Crystal record: W2GeSi (P-6m2)

This crystal was modelled from W2CSi (P-6m2; itself made from WC by substitution) by replacing C by Ge.

Our DFT code relaxed the cell in PBEsol, with our DFT code's soft PAW datasets, plane waves to 420 eV, Gaussian smearing of 0.1 eV. A copy was also relaxed with the machine-learned potential PET-MAD-S 1.6, r2SCAN (our DFT code) and revPBE (GPAW).

Computing times, on virtual CPUs of a shared Intel Xeon (Granite Rapids) server
Method | k-points | One run
PBEsol (our DFT code) | 14×14×6 | 35 s on 1 CPU
revPBE (GPAW) | 14×14×6 | not given
r2SCAN (our DFT code) | 14×14×6 | 23 s on 1 CPU
PET-MAD-S 1.6 | n/a | under 1 s on 1 CPU
One run is the wall time to compute the 4-atom cell from scratch, at fixed geometry with those k-points, plus any analysis of its bands, orbitals and charges, which differs between methods.

The density of states is a broadened average over interpolated bands, and can be 20% or more from the value at the Fermi level itself.

Formation energy (eV/atom): PBEsol gives −0.002, PET-MAD-S 1.6 gives 0.079, r2SCAN gives 0.100, revPBE gives 0.088
Volume per atom (Å³): PBEsol gives 15.13, PET-MAD-S 1.6 gives 15.39, r2SCAN gives 15.33, revPBE gives 15.76
Bulk modulus (GPa): PBEsol gives 224, PET-MAD-S 1.6 gives 218, r2SCAN gives 221
Density of states at E_F (states/eV per atom): PBEsol gives 0.32, r2SCAN gives 0.30, revPBE gives 0.34
Shear modulus (GPa): PBEsol gives 116, PET-MAD-S 1.6 gives 142, r2SCAN gives 118
Debye temperature from elasticity (K): PBEsol gives 404, PET-MAD-S 1.6 gives 445, r2SCAN gives 407
Highest phonon at Γ (cm⁻¹): PBEsol gives 437, PET-MAD-S 1.6 gives 452, r2SCAN gives 431

It has no band gap in PBEsol, and the states at the Fermi level are mainly W d.

At 0 K, PBEsol finds no imaginary vibration at the zone centre.

data_W2GeSi
_symmetry_space_group_name_H-M 'P-6m2'
_symmetry_Int_Tables_number 187
_cell_length_a 3.138
_cell_length_b 3.138
_cell_length_c 7.095
_cell_angle_alpha 90
_cell_angle_beta 90
_cell_angle_gamma 120
loop_
_atom_site_label
_atom_site_fract_x
_atom_site_fract_y
_atom_site_fract_z
Ge1 0.6667 0.3333 0
Si1 0.6667 0.3333 0.5
W1 0 0 0.2582